Relaxed structures: Ru2Co3Au3

A uniaxial stress strained Ru2Co3Au3 along [100]. Positive strain is tensile. The atoms and the rest of the lattice relaxed, so that the only stress is the imposed one.

Ru2Co3Au3 (P4mm), -1% uniaxial strain along [100], spin-polarized, relaxed in PBEsol (VASP):
{"group": "Pmm2", "cell": {"a": 3.825, "b": 3.877, "c": 7.43}, "sites": [["Au", "1b", 0, 0.5, 0.2382], ["Au", "1c", 0.5, 0, 0.2396], ["Au", "1d", 0.5, 0.5, 0.5237], ["Co", "1b", 0, 0.5, 0.7623], ["Co", "1c", 0.5, 0, 0.7609], ["Co", "1d", 0.5, 0.5, 0.9689], ["Ru", "1a", 0, 0, 0.5391], ["Ru", "1a", 0, 0, 0.9673]]}

Ru2Co3Au3 (P4mm), +1% uniaxial strain along [100], spin-polarized, relaxed in PBEsol (VASP):
{"group": "Pmm2", "cell": {"a": 3.852, "b": 3.903, "c": 7.355}, "sites": [["Au", "1b", 0, 0.5, 0.7618], ["Au", "1c", 0.5, 0, 0.7605], ["Au", "1d", 0.5, 0.5, 0.4764], ["Co", "1b", 0, 0.5, 0.2376], ["Co", "1c", 0.5, 0, 0.239], ["Co", "1d", 0.5, 0.5, 0.0306], ["Ru", "1a", 0, 0, 0.0335], ["Ru", "1a", 0, 0, 0.4606]]}

Ru2Co3Au3 (P4mm), +2% uniaxial strain along [100], spin-polarized, relaxed in PBEsol (VASP):
{"group": "Pmm2", "cell": {"a": 3.842, "b": 3.941, "c": 7.319}, "sites": [["Au", "1b", 0, 0.5, 0.7625], ["Au", "1c", 0.5, 0, 0.76], ["Au", "1d", 0.5, 0.5, 0.4764], ["Co", "1b", 0, 0.5, 0.2368], ["Co", "1c", 0.5, 0, 0.2397], ["Co", "1d", 0.5, 0.5, 0.0303], ["Ru", "1a", 0, 0, 0.0338], ["Ru", "1a", 0, 0, 0.4605]]}

Ru2Co3Au3 (P4mm), +2% uniaxial strain along [100], other dimensions held, spin-polarized, relaxed in PBEsol (VASP):
{"group": "Pmm2", "cell": {"a": 3.864, "b": 3.941, "c": 7.392}, "sites": [["Au", "1b", 0, 0.5, 0.7624], ["Au", "1c", 0.5, 0, 0.7603], ["Au", "1d", 0.5, 0.5, 0.4766], ["Co", "1b", 0, 0.5, 0.2373], ["Co", "1c", 0.5, 0, 0.2394], ["Co", "1d", 0.5, 0.5, 0.0308], ["Ru", "1a", 0, 0, 0.034], ["Ru", "1a", 0, 0, 0.4592]]}
